Relaxed structures: OsO2

Biaxial strain was applied to OsO2 in the (001) plane. Positive strain is tensile. The atoms and the rest of the lattice relaxed, so that the only stress is the imposed one.

OsO2 (P42/mnm), +1% biaxial strain in the (001) plane, relaxed in PBEsol:
{"group": "P4_2/mnm", "cell": {"a": 4.499, "c": 3.16}, "sites": [["O", "4f", 0.1923, 0.8077, 0.5], ["Os", "2a", 0, 0, 0]]}

OsO2 (P42/mnm), +1% biaxial strain in the (001) plane, relaxed in r2SCAN:
{"group": "P4_2/mnm", "cell": {"a": 4.51, "c": 3.173}, "sites": [["O", "4f", 0.1929, 0.8071, 0.5], ["Os", "2a", 0, 0, 0]]}

OsO2 (P42/mnm), +2% biaxial strain in the (001) plane, relaxed in PBEsol:
{"group": "P4_2/mnm", "cell": {"a": 4.543, "c": 3.136}, "sites": [["O", "4f", 0.1935, 0.8065, 0.5], ["Os", "2a", 0, 0, 0]]}

OsO2 (P42/mnm), +2% biaxial strain in the (001) plane, relaxed in r2SCAN:
{"group": "P4_2/mnm", "cell": {"a": 4.555, "c": 3.152}, "sites": [["O", "4f", 0.194, 0.806, 0.5], ["Os", "2a", 0, 0, 0]]}

OsO2 (P42/mnm), +3% biaxial strain in the (001) plane, relaxed in PBEsol:
{"group": "P4_2/mnm", "cell": {"a": 4.588, "c": 3.109}, "sites": [["O", "4f", 0.1949, 0.8051, 0.5], ["Os", "2a", 0, 0, 0]]}

OsO2 (P42/mnm), +3% biaxial strain in the (001) plane, relaxed in r2SCAN:
{"group": "P4_2/mnm", "cell": {"a": 4.6, "c": 3.13}, "sites": [["O", "4f", 0.195, 0.805, 0.5], ["Os", "2a", 0, 0, 0]]}

OsO2 (P42/mnm), +3% biaxial strain in the (001) plane, other dimensions held, relaxed in PBEsol:
{"group": "P4_2/mnm", "cell": {"a": 4.588, "c": 3.181}, "sites": [["O", "4f", 0.1927, 0.8073, 0.5], ["Os", "2a", 0, 0, 0]]}

OsO2 (P42/mnm), +3% biaxial strain in the (001) plane, other dimensions held, relaxed in r2SCAN:
{"group": "P4_2/mnm", "cell": {"a": 4.6, "c": 3.194}, "sites": [["O", "4f", 0.1934, 0.8066, 0.5], ["Os", "2a", 0, 0, 0]]}
